Relaxed structures: TaMn2S6

In a sheet of TaMn2S6, one S atom in 18 (next to 2 Mn and 1 Ta) was replaced by As or Se. All runs used one cell of 27 atoms, in which the atoms and the in-plane lattice relaxed.

A sheet of TaMn2S6, spin-polarized, relaxed in PBEsol:
27
Lattice="7.2652 6.423 0 -9.1449 3.2263 0 0 0 15.9805" pbc="T T F"
S -1.295 1.417 6.482
S -7.225 3.6 6.546
S 1.293 3.59 6.546
S -1.921 4.633 6.482
S 0.667 6.807 6.546
S -2.548 7.85 6.482
S -4.269 2.507 6.708
S -4.896 5.723 6.708
S 3.623 5.713 6.708
Ta 0 0 7.99
Mn -3.014 1.082 7.998
Mn 2.388 2.134 7.982
Ta -0.627 3.216 7.99
Mn -3.641 4.298 7.998
Mn 1.761 5.351 7.982
Ta -1.253 6.433 7.99
Mn -4.267 7.515 7.998
Mn 1.135 8.567 7.982
S -5.502 3.936 9.272
S 3.016 3.926 9.272
S 2.39 7.142 9.272
S -2.547 2.842 9.435
S 5.345 6.049 9.435
S -3.173 6.059 9.435
S 0.668 1.799 9.499
S 0.042 5.016 9.499
S -0.585 8.232 9.499

As substituting for S (next to 2 Mn and 1 Ta) in a sheet of TaMn2S6, 1 in 18, spin-polarized, relaxed in PBEsol:
27
Lattice="7.201 6.384 0 -9.0707 3.2143 0 0 0 15.9805" pbc="T T F"
As -7.067 3.605 6.334
S -1.256 1.408 6.46
S -1.918 4.608 6.458
S -2.506 7.822 6.46
S 1.274 3.545 6.554
S 0.642 6.79 6.554
S -4.259 2.527 6.71
S -4.868 5.657 6.71
S 3.598 5.682 6.702
Mn -2.968 1.076 7.995
Mn 2.341 2.118 8.02
Ta -0.671 3.206 7.996
Mn -3.584 4.283 8.014
Mn 1.744 5.321 7.977
Ta -1.288 6.375 7.996
Ta 7.176 6.379 8.024
Mn -4.217 7.487 7.995
Mn 1.095 8.514 8.02
S -5.458 3.918 9.279
S 3.007 3.942 9.289
S 2.397 7.073 9.289
S 5.293 6.012 9.444
S 0.652 1.798 9.515
S -2.541 2.811 9.462
S 0.039 4.989 9.501
S -3.17 6.039 9.462
S -0.591 8.176 9.515

Se substituting for S (next to 2 Mn and 1 Ta) in a sheet of TaMn2S6, 1 in 18, spin-polarized, relaxed in PBEsol:
27
Lattice="7.2848 6.4293 0 -9.1654 3.2249 0 0 0 15.9805" pbc="T T F"
Se -7.238 3.6 6.405
S -1.313 1.419 6.461
S -1.928 4.635 6.458
S -2.565 7.846 6.461
S 1.282 3.598 6.581
S 0.658 6.801 6.581
S -4.241 2.509 6.717
S -4.87 5.737 6.717
S 3.653 5.722 6.726
Mn -2.989 1.085 8.01
Mn 2.435 2.17 7.983
Ta -0.704 3.208 8.002
Mn -3.612 4.307 8.003
Mn 1.793 5.36 7.994
Ta -1.329 6.417 8.002
Ta 7.169 6.407 8.009
Mn -4.244 7.527 8.01
Mn 1.19 8.557 7.983
S -5.496 3.94 9.254
S 3.05 3.945 9.289
S 2.428 7.142 9.289
S 0.672 1.793 9.449
S -0.585 8.244 9.449
S -2.564 2.842 9.47
S 0.034 5.017 9.474
S -3.19 6.058 9.47
S 5.343 6.051 9.488
